Relaxed structures: Pb2SnSe3

One point defect at a time was put into Pb2SnSe3: Se vacancy (next to 6 Pb); Sn vacancy; Li interstitial. The perfect cell has 24 atoms. Its lattice was held, and the atoms relaxed.

Pb2SnSe3 (P-3m1), relaxed in PBEsol (GPAW):
{"group": "P-3m1", "cell": {"a": 4.26, "c": 10.472}, "sites": [["Pb", "2d", "1/3", "2/3", 0.1698], ["Se", "1a", 0, 0, 0], ["Se", "2d", "1/3", "2/3", 0.6595], ["Sn", "1b", 0, 0, 0.5]]}

A neutral Se vacancy (next to 6 Pb) in Pb2SnSe3 (P-3m1), 24-atom cell, relaxed in PBEsol (GPAW):
{"group": "P-3m1", "cell": {"a": 8.521, "c": 10.472}, "sites": [["Pb", "2d", "1/3", "2/3", 0.1698], ["Pb", "6i", 0.1616, 0.3232, 0.8355], ["Se", "2d", "1/3", "2/3", 0.6719], ["Se", "3e", 0, 0.5, 0], ["Se", "6i", 0.1671, 0.3342, 0.3412], ["Sn", "1b", 0, 0, 0.5], ["Sn", "3f", 0, 0.5, 0.5]]}

A neutral Sn vacancy in Pb2SnSe3 (P-3m1), 24-atom cell, relaxed in PBEsol (GPAW):
{"group": "P-3m1", "cell": {"a": 8.521, "c": 10.472}, "sites": [["Pb", "2d", "1/3", "2/3", 0.1805], ["Pb", "6i", 0.1654, 0.3309, 0.8282], ["Se", "1a", 0, 0, 0], ["Se", "2d", "1/3", "2/3", 0.6588], ["Se", "3e", 0, 0.5, 0], ["Se", "6i", 0.1678, 0.3356, 0.3436], ["Sn", "3f", 0, 0.5, 0.5]]}

A neutral Li interstitial in Pb2SnSe3 (P-3m1), 24-atom cell, relaxed in PBEsol (GPAW):
{"group": "P3m1", "cell": {"a": 8.521, "c": 10.472}, "sites": [["Li", "1a", 0, 0, 0.919], ["Pb", "1a", 0, 0, 0.1947], ["Pb", "1b", "1/3", "2/3", 0.834], ["Pb", "3d", 0.0042, 0.5021, 0.1681], ["Pb", "3d", 0.361, 0.1805, 0.8203], ["Se", "1a", 0, 0, 0.6682], ["Se", "1b", "1/3", "2/3", 0.3443], ["Se", "1c", "2/3", "1/3", 0.0081], ["Se", "3d", 0.0089, 0.5045, 0.6552], ["Se", "3d", 0.1631, 0.3262, 0.9986], ["Se", "3d", 0.3415, 0.1707, 0.3418], ["Sn", "1c", "2/3", "1/3", 0.4998], ["Sn", "3d", 0.1658, 0.3317, 0.4984]]}
